Relaxed structures: CaPd2

The amount of Na in CaPd2 was varied, by putting it in place of one Ca atom in cells of 24 and 12 atoms. In each cell the atoms and the lattice relaxed.

Na substituting for Ca in CaPd2 (Fd-3m), 12.5% Na, relaxed in r2SCAN (VASP):
{"group": "P-43m", "cell": {"a": 7.661}, "sites": [["Ca", "3d", 0, 0, 0.5], ["Ca", "4e", 0.2586, 0.2586, 0.2586], ["Na", "1b", 0.5, 0.5, 0.5], ["Pd", "4e", 0.1244, 0.1244, 0.8756], ["Pd", "12i", 0.1231, 0.3737, 0.6263]]}

Na substituting for Ca in CaPd2 (Fd-3m), 12.5% Na, relaxed in PBEsol (Quantum ESPRESSO):
{"group": "P-43m", "cell": {"a": 7.598}, "sites": [["Ca", "3d", 0, 0, 0.5], ["Ca", "4e", 0.2579, 0.2579, 0.2579], ["Na", "1b", 0.5, 0.5, 0.5], ["Pd", "4e", 0.1244, 0.1244, 0.8756], ["Pd", "12i", 0.1231, 0.3737, 0.6263]]}

Na substituting for Ca in CaPd2 (Fd-3m), 25% Na, relaxed in r2SCAN (VASP):
{"group": "P-4m2", "cell": {"a": 5.395, "c": 7.663}, "sites": [["Ca", "1c", 0.5, 0.5, 0.5], ["Ca", "2g", 0, 0.5, 0.2349], ["Na", "1a", 0, 0, 0], ["Pd", "4j", 0, 0.2509, 0.6231], ["Pd", "4k", 0.251, 0.5, 0.8726]]}

Na substituting for Ca in CaPd2 (Fd-3m), 25% Na, relaxed in PBEsol (Quantum ESPRESSO):
{"group": "P-4m2", "cell": {"a": 5.355, "c": 7.595}, "sites": [["Ca", "1c", 0.5, 0.5, 0.5], ["Ca", "2g", 0, 0.5, 0.2361], ["Na", "1a", 0, 0, 0], ["Pd", "4j", 0, 0.2511, 0.623], ["Pd", "4k", 0.2511, 0.5, 0.8726]]}
